Computed properties of Ge2Sn3SiC6 (P1)

Ge2Sn3SiC6 was built from GeSi2C3 (Cm; itself made from C by substitution) by replacing 75% of the Si by Sn in an ordered pattern.

r2SCAN: meta-GGA DFT (our DFT code), gave the structure
PBEsol: plane-wave DFT (our DFT code), relaxed for itself

Computing times, on virtual CPUs of a shared AMD EPYC server
Method | k-points | One run
r2SCAN (our DFT code) | 7×7×6 | 2.9 min on 2 CPUs
r2SCAN (VASP) | 7×7×6 | not given
PBEsol (our DFT code) | 7×7×6 | 3 min on 1 CPU
HSE06 (our DFT code) | 7×7×6 | 3.4 min on 8 CPUs
One run is the wall time to compute the 12-atom cell from scratch, at fixed geometry with those k-points, plus any analysis of its bands, orbitals and charges, which differs between methods.

The formation energy's elemental references include diamond-cubic C. The density of states is a broadened average over interpolated bands, and can be 20% or more from the value at the Fermi level itself.

The crystal is triclinic (P1). Its primitive cell in extended XYZ format, in Å:
12
Lattice="5.5953 1.6805 -0.1869 3.4154 -1.6861 4.3209 2.1833 -3.3669 -4.5063" pbc="T T T"
C 7.457 -1.695 -4.511
C 5.242 -1.676 -0.007
C 2.841 -1.669 -1.37
C 8.414 -3.388 -1.569
C 9.293 -3.484 -0.246
C 3.693 -1.573 -0.057
Sn 6.27 -0.011 -1
Sn 6.163 -3.36 -1.139
Sn 8.667 -1.694 0.86
Si 3.118 0.002 0.931
Ge 3.008 -3.358 -2.616
Ge 6.274 -1.696 1.731

In r2SCAN it is unstable against its elements.

Method | Formation energy (eV/atom) | Volume per atom (Å³) | Density of states within 0.4 eV of E_F (states/eV per atom)
r2SCAN | 0.751 | 13.92 | 0.06
PBEsol | 0.725 | 13.77 | 0.11

It has no band gap in r2SCAN.